Relaxed structures: Sr2Pt4Zn3In

In Sr2Pt4Zn3In, one In atom in 4 was replaced by Ga, Sn or Tl. All runs used one cell of 40 atoms, in which the atoms and the lattice relaxed.

Sr2Pt4Zn3In (P-4m2), relaxed in r2SCAN+D3(BJ)-ATM:
{"group": "P-4m2", "cell": {"a": 4.281, "c": 10.907}, "sites": [["In", "1d", 0, 0, 0.5], ["Pt", "1a", 0, 0, 0], ["Pt", "1b", 0.5, 0.5, 0], ["Pt", "2g", 0, 0.5, 0.3554], ["Sr", "2g", 0, 0.5, 0.7652], ["Zn", "1c", 0.5, 0.5, 0.5], ["Zn", "2g", 0, 0.5, 0.1252]]}

Sr2Pt4Zn3In (P-4m2), relaxed in HSE06:
{"group": "P-4m2", "cell": {"a": 4.315, "c": 10.998}, "sites": [["In", "1d", 0, 0, 0.5], ["Pt", "1a", 0, 0, 0], ["Pt", "1b", 0.5, 0.5, 0], ["Pt", "2g", 0, 0.5, 0.3561], ["Sr", "2g", 0, 0.5, 0.766], ["Zn", "1c", 0.5, 0.5, 0.5], ["Zn", "2g", 0, 0.5, 0.1248]]}

Sr2Pt4Zn3In (P-4m2), relaxed in HSEsol:
{"group": "P-4m2", "cell": {"a": 4.259, "c": 10.912}, "sites": [["In", "1d", 0, 0, 0.5], ["Pt", "1a", 0, 0, 0], ["Pt", "1b", 0.5, 0.5, 0], ["Pt", "2g", 0, 0.5, 0.3558], ["Sr", "2g", 0, 0.5, 0.7659], ["Zn", "1c", 0.5, 0.5, 0.5], ["Zn", "2g", 0, 0.5, 0.1253]]}

Ga substituting for In in Sr2Pt4Zn3In (P-4m2), 1 in 4, relaxed in r2SCAN:
{"group": "I-4m2", "cell": {"a": 8.604, "c": 21.632}, "sites": [["Ga", "2a", 0, 0, 0], ["In", "2b", 0, 0, 0.5], ["In", "4f", 0, 0.5, 0.5024], ["Pt", "2c", 0, 0.5, 0.25], ["Pt", "2d", 0, 0.5, 0.75], ["Pt", "4e", 0, 0, 0.2493], ["Pt", "8h", 0.2486, 0.2514, 0.75], ["Pt", "8i", 0, 0.2365, 0.9315], ["Pt", "8i", 0, 0.2513, 0.4285], ["Sr", "8i", 0, 0.2497, 0.6324], ["Sr", "8i", 0, 0.2508, 0.1314], ["Zn", "8g", 0.2497, 0.2497, 0], ["Zn", "8i", 0, 0.2497, 0.8142], ["Zn", "8i", 0, 0.2498, 0.3122]]}

Ga substituting for In in Sr2Pt4Zn3In (P-4m2), 1 in 4, relaxed in PBEsol:
{"group": "I-4m2", "cell": {"a": 8.494, "c": 21.71}, "sites": [["Ga", "2a", 0, 0, 0], ["In", "2b", 0, 0, 0.5], ["In", "4f", 0, 0.5, 0.5027], ["Pt", "2c", 0, 0.5, 0.25], ["Pt", "2d", 0, 0.5, 0.75], ["Pt", "4e", 0, 0, 0.2494], ["Pt", "8h", 0.2486, 0.2514, 0.75], ["Pt", "8i", 0, 0.2361, 0.9308], ["Pt", "8i", 0, 0.2516, 0.4281], ["Sr", "8i", 0, 0.2498, 0.6323], ["Sr", "8i", 0, 0.2513, 0.1317], ["Zn", "8g", 0.2496, 0.2496, 0], ["Zn", "8i", 0, 0.2497, 0.313], ["Zn", "8i", 0, 0.2497, 0.8148]]}

Ga substituting for In in Sr2Pt4Zn3In (P-4m2), 1 in 4, relaxed in r2SCAN+D3(BJ)-ATM:
{"group": "I-4m2", "cell": {"a": 8.562, "c": 21.6}, "sites": [["Ga", "2a", 0, 0, 0], ["In", "2b", 0, 0, 0.5], ["In", "4f", 0, 0.5, 0.5025], ["Pt", "2c", 0, 0.5, 0.25], ["Pt", "2d", 0, 0.5, 0.75], ["Pt", "4e", 0, 0, 0.2493], ["Pt", "8h", 0.2486, 0.2514, 0.75], ["Pt", "8i", 0, 0.2364, 0.9313], ["Pt", "8i", 0, 0.2514, 0.4283], ["Sr", "8i", 0, 0.2498, 0.6323], ["Sr", "8i", 0, 0.251, 0.1315], ["Zn", "8g", 0.2497, 0.2497, 0], ["Zn", "8i", 0, 0.2497, 0.8143], ["Zn", "8i", 0, 0.2497, 0.3123]]}

Ga substituting for In in Sr2Pt4Zn3In (P-4m2), 1 in 4, relaxed in HSE06:
{"group": "I-4m2", "cell": {"a": 8.628, "c": 21.792}, "sites": [["Ga", "2a", 0, 0, 0], ["In", "2b", 0, 0, 0.5], ["In", "4f", 0, 0.5, 0.5027], ["Pt", "2c", 0, 0.5, 0.25], ["Pt", "2d", 0, 0.5, 0.75], ["Pt", "4e", 0, 0, 0.2493], ["Pt", "8h", 0.2486, 0.2514, 0.75], ["Pt", "8i", 0, 0.2363, 0.9315], ["Pt", "8i", 0, 0.2515, 0.4287], ["Sr", "8i", 0, 0.2496, 0.6327], ["Sr", "8i", 0, 0.2511, 0.1317], ["Zn", "8g", 0.2496, 0.2496, 0], ["Zn", "8i", 0, 0.2496, 0.8141], ["Zn", "8i", 0, 0.2498, 0.3122]]}

Ga substituting for In in Sr2Pt4Zn3In (P-4m2), 1 in 4, relaxed in HSEsol:
{"group": "I-4m2", "cell": {"a": 8.515, "c": 21.627}, "sites": [["Ga", "2a", 0, 0, 0], ["In", "2b", 0, 0, 0.5], ["In", "4f", 0, 0.5, 0.5029], ["Pt", "2c", 0, 0.5, 0.25], ["Pt", "2d", 0, 0.5, 0.75], ["Pt", "4e", 0, 0, 0.2494], ["Pt", "8h", 0.2486, 0.2514, 0.75], ["Pt", "8i", 0, 0.2359, 0.9312], ["Pt", "8i", 0, 0.2517, 0.4286], ["Sr", "8i", 0, 0.2497, 0.6326], ["Sr", "8i", 0, 0.2513, 0.1318], ["Zn", "8g", 0.2496, 0.2496, 0], ["Zn", "8i", 0, 0.2496, 0.8143], ["Zn", "8i", 0, 0.2497, 0.3125]]}

Sn substituting for In in Sr2Pt4Zn3In (P-4m2), 1 in 4, relaxed in r2SCAN:
{"group": "I-4m2", "cell": {"a": 8.619, "c": 21.783}, "sites": [["In", "2b", 0, 0, 0.5], ["In", "4f", 0, 0.5, 0.5014], ["Pt", "2c", 0, 0.5, 0.25], ["Pt", "2d", 0, 0.5, 0.75], ["Pt", "4e", 0, 0, 0.2499], ["Pt", "8h", 0.2498, 0.2502, 0.75], ["Pt", "8i", 0, 0.2463, 0.9286], ["Pt", "8i", 0, 0.2508, 0.4283], ["Sn", "2a", 0, 0, 0], ["Sr", "8i", 0, 0.25, 0.6331], ["Sr", "8i", 0, 0.2509, 0.1325], ["Zn", "8g", 0.2486, 0.2486, 0.5], ["Zn", "8i", 0, 0.25, 0.3124], ["Zn", "8i", 0, 0.2502, 0.8126]]}

Sn substituting for In in Sr2Pt4Zn3In (P-4m2), 1 in 4, relaxed in PBEsol:
{"group": "I-4m2", "cell": {"a": 8.507, "c": 21.868}, "sites": [["In", "2b", 0, 0, 0.5], ["In", "4f", 0, 0.5, 0.5011], ["Pt", "2c", 0, 0.5, 0.25], ["Pt", "2d", 0, 0.5, 0.75], ["Pt", "4e", 0, 0, 0.2499], ["Pt", "8h", 0.2497, 0.2503, 0.75], ["Pt", "8i", 0, 0.2465, 0.9282], ["Pt", "8i", 0, 0.2507, 0.4276], ["Sn", "2a", 0, 0, 0], ["Sr", "8i", 0, 0.2499, 0.633], ["Sr", "8i", 0, 0.251, 0.1327], ["Zn", "8g", 0.2484, 0.2484, 0.5], ["Zn", "8i", 0, 0.2499, 0.3131], ["Zn", "8i", 0, 0.2501, 0.8134]]}

Sn substituting for In in Sr2Pt4Zn3In (P-4m2), 1 in 4, relaxed in r2SCAN+D3(BJ)-ATM:
{"group": "I-4m2", "cell": {"a": 8.576, "c": 21.755}, "sites": [["In", "2b", 0, 0, 0.5], ["In", "4f", 0, 0.5, 0.5014], ["Pt", "2c", 0, 0.5, 0.25], ["Pt", "2d", 0, 0.5, 0.75], ["Pt", "4e", 0, 0, 0.2499], ["Pt", "8h", 0.2498, 0.2502, 0.75], ["Pt", "8i", 0, 0.2464, 0.9284], ["Pt", "8i", 0, 0.2508, 0.428], ["Sn", "2a", 0, 0, 0], ["Sr", "8i", 0, 0.2499, 0.633], ["Sr", "8i", 0, 0.2509, 0.1324], ["Zn", "8g", 0.2485, 0.2485, 0.5], ["Zn", "8i", 0, 0.2499, 0.3125], ["Zn", "8i", 0, 0.2502, 0.8128]]}

Sn substituting for In in Sr2Pt4Zn3In (P-4m2), 1 in 4, relaxed in HSE06:
{"group": "I-4m2", "cell": {"a": 8.643, "c": 21.926}, "sites": [["In", "2b", 0, 0, 0.5], ["In", "4f", 0, 0.5, 0.5019], ["Pt", "2c", 0, 0.5, 0.25], ["Pt", "2d", 0, 0.5, 0.75], ["Pt", "4e", 0, 0, 0.25], ["Pt", "8h", 0.2499, 0.2501, 0.75], ["Pt", "8i", 0, 0.2455, 0.9287], ["Pt", "8i", 0, 0.2511, 0.4286], ["Sn", "2a", 0, 0, 0], ["Sr", "8i", 0, 0.25, 0.6334], ["Sr", "8i", 0, 0.251, 0.1326], ["Zn", "8g", 0.2489, 0.2489, 0.5], ["Zn", "8i", 0, 0.25, 0.8126], ["Zn", "8i", 0, 0.25, 0.3125]]}

Sn substituting for In in Sr2Pt4Zn3In (P-4m2), 1 in 4, relaxed in HSEsol:
{"group": "I-4m2", "cell": {"a": 8.53, "c": 21.766}, "sites": [["In", "2b", 0, 0, 0.5], ["In", "4f", 0, 0.5, 0.5018], ["Pt", "2c", 0, 0.5, 0.25], ["Pt", "2d", 0, 0.5, 0.75], ["Pt", "4e", 0, 0, 0.25], ["Pt", "8h", 0.2499, 0.2501, 0.75], ["Pt", "8i", 0, 0.2457, 0.9285], ["Pt", "8i", 0, 0.251, 0.4283], ["Sn", "2a", 0, 0, 0], ["Sr", "8i", 0, 0.2499, 0.6334], ["Sr", "8i", 0, 0.251, 0.1326], ["Zn", "8g", 0.2488, 0.2488, 0.5], ["Zn", "8i", 0, 0.25, 0.3127], ["Zn", "8i", 0, 0.25, 0.8128]]}

Tl substituting for In in Sr2Pt4Zn3In (P-4m2), 1 in 4, relaxed in r2SCAN:
{"group": "I-4m2", "cell": {"a": 8.611, "c": 21.878}, "sites": [["In", "2b", 0, 0, 0.5], ["In", "4f", 0, 0.5, 0.0009], ["Pt", "2c", 0, 0.5, 0.25], ["Pt", "2d", 0, 0.5, 0.75], ["Pt", "4e", 0, 0, 0.2501], ["Pt", "8h", 0.2496, 0.2504, 0.25], ["Pt", "8i", 0, 0.2496, 0.4277], ["Pt", "8i", 0, 0.2549, 0.9269], ["Sr", "8i", 0, 0.2496, 0.1328], ["Sr", "8i", 0, 0.2507, 0.6328], ["Tl", "2a", 0, 0, 0], ["Zn", "8g", 0.2481, 0.2481, 0.5], ["Zn", "8i", 0, 0.25, 0.8119], ["Zn", "8i", 0, 0.2501, 0.3124]]}

Tl substituting for In in Sr2Pt4Zn3In (P-4m2), 1 in 4, relaxed in PBEsol:
{"group": "I-4m2", "cell": {"a": 8.502, "c": 21.947}, "sites": [["In", "2b", 0, 0, 0.5], ["In", "4f", 0, 0.5, 0.0009], ["Pt", "2c", 0, 0.5, 0.25], ["Pt", "2d", 0, 0.5, 0.75], ["Pt", "4e", 0, 0, 0.2501], ["Pt", "8h", 0.2496, 0.2504, 0.25], ["Pt", "8i", 0, 0.2495, 0.4272], ["Pt", "8i", 0, 0.2548, 0.9265], ["Sr", "8i", 0, 0.2495, 0.1328], ["Sr", "8i", 0, 0.2506, 0.6329], ["Tl", "2a", 0, 0, 0], ["Zn", "8g", 0.2484, 0.2484, 0.5], ["Zn", "8i", 0, 0.25, 0.8127], ["Zn", "8i", 0, 0.2501, 0.3131]]}

Tl substituting for In in Sr2Pt4Zn3In (P-4m2), 1 in 4, relaxed in r2SCAN+D3(BJ)-ATM:
{"group": "I-4m2", "cell": {"a": 8.57, "c": 21.847}, "sites": [["In", "2b", 0, 0, 0.5], ["In", "4f", 0, 0.5, 0.0009], ["Pt", "2c", 0, 0.5, 0.25], ["Pt", "2d", 0, 0.5, 0.75], ["Pt", "4e", 0, 0, 0.2501], ["Pt", "8h", 0.2496, 0.2504, 0.25], ["Pt", "8i", 0, 0.2496, 0.4274], ["Pt", "8i", 0, 0.2549, 0.9267], ["Sr", "8i", 0, 0.2495, 0.1327], ["Sr", "8i", 0, 0.2506, 0.6328], ["Tl", "2a", 0, 0, 0], ["Zn", "8g", 0.2482, 0.2482, 0.5], ["Zn", "8i", 0, 0.25, 0.8121], ["Zn", "8i", 0, 0.2501, 0.3125]]}

Tl substituting for In in Sr2Pt4Zn3In (P-4m2), 1 in 4, relaxed in HSE06:
{"group": "I-4m2", "cell": {"a": 8.636, "c": 22.033}, "sites": [["In", "2b", 0, 0, 0.5], ["In", "4f", 0, 0.5, 0.0009], ["Pt", "2c", 0, 0.5, 0.25], ["Pt", "2d", 0, 0.5, 0.75], ["Pt", "4e", 0, 0, 0.2501], ["Pt", "8h", 0.2496, 0.2504, 0.25], ["Pt", "8i", 0, 0.2496, 0.4278], ["Pt", "8i", 0, 0.2547, 0.927], ["Sr", "8i", 0, 0.2496, 0.1331], ["Sr", "8i", 0, 0.2508, 0.6331], ["Tl", "2a", 0, 0, 0], ["Zn", "8g", 0.2484, 0.2484, 0.5], ["Zn", "8i", 0, 0.25, 0.8119], ["Zn", "8i", 0, 0.25, 0.3124]]}

Tl substituting for In in Sr2Pt4Zn3In (P-4m2), 1 in 4, relaxed in HSEsol:
{"group": "I-4m2", "cell": {"a": 8.523, "c": 21.859}, "sites": [["In", "2b", 0, 0, 0.5], ["In", "4f", 0, 0.5, 0.0009], ["Pt", "2c", 0, 0.5, 0.25], ["Pt", "2d", 0, 0.5, 0.75], ["Pt", "4e", 0, 0, 0.2501], ["Pt", "8h", 0.2496, 0.2504, 0.25], ["Pt", "8i", 0, 0.2496, 0.4277], ["Pt", "8i", 0, 0.2546, 0.9269], ["Sr", "8i", 0, 0.2496, 0.133], ["Sr", "8i", 0, 0.2507, 0.633], ["Tl", "2a", 0, 0, 0], ["Zn", "8g", 0.2485, 0.2485, 0.5], ["Zn", "8i", 0, 0.25, 0.8122], ["Zn", "8i", 0, 0.25, 0.3126]]}
